Computed properties of Ti6GaAlC2 (P4/mmm)

This crystal was built from Ti6InAlC2 (P4/mmm; itself made from Ti3InC by substitution) by replacing In by Ga.

Method
We optimised the atoms and lattice with plane-wave PBEsol, keeping the symmetry. For comparison we relaxed it with the machine-learned potential MACE-MPA-0.

Computing times, on virtual CPUs of a shared Intel Xeon (Granite Rapids) server
Method | k-points | One run
PBEsol | 8×8×4 | 70 s on 1 CPU
r2SCAN | 8×8×4 | 45 s on 1 CPU
MACE-MPA-0 | n/a | under 1 s on 1 CPU
One run is the wall time to compute the 10-atom cell from scratch, at fixed geometry with those k-points, plus any analysis of its bands, orbitals and charges, which differs between methods.

The density of states is a broadened average over interpolated bands, and can be 20% or more from the value at the Fermi level itself. The formation energy's elemental references include diamond-cubic C.

Structure
data_Ti6GaAlC2
_symmetry_space_group_name_H-M 'P4/mmm'
_symmetry_Int_Tables_number 123
_cell_length_a 4.128
_cell_length_b 4.128
_cell_length_c 8.261
_cell_angle_alpha 90
_cell_angle_beta 90
_cell_angle_gamma 90
loop_
_atom_site_label
_atom_site_fract_x
_atom_site_fract_y
_atom_site_fract_z
C1 0.5 0.5 0.25
Al1 0 0 0.5
Ti1 0 0.5 0.2471
Ti2 0.5 0.5 0
Ti3 0.5 0.5 0.5
Ga1 0 0 0

Properties
Formation energy (eV/atom): PBEsol gives −0.672, MACE-MPA-0 gives −0.636
Volume per atom (Å³): PBEsol gives 14.08, MACE-MPA-0 gives 14.22
Bulk modulus (GPa): MACE-MPA-0 gives 159
Density of states at E_F (states/eV per atom): PBEsol gives 0.59
Highest phonon at Γ (cm⁻¹): PBEsol gives 716, MACE-MPA-0 gives 603

It has no band gap in PBEsol, and the states at the Fermi level are mainly Ti d.

Stability
At 0 K, PBEsol finds no imaginary vibration at the zone centre, though MACE-MPA-0 finds it unstable, with imaginary vibration in a supercell of 40 atoms (down to 34i cm⁻¹).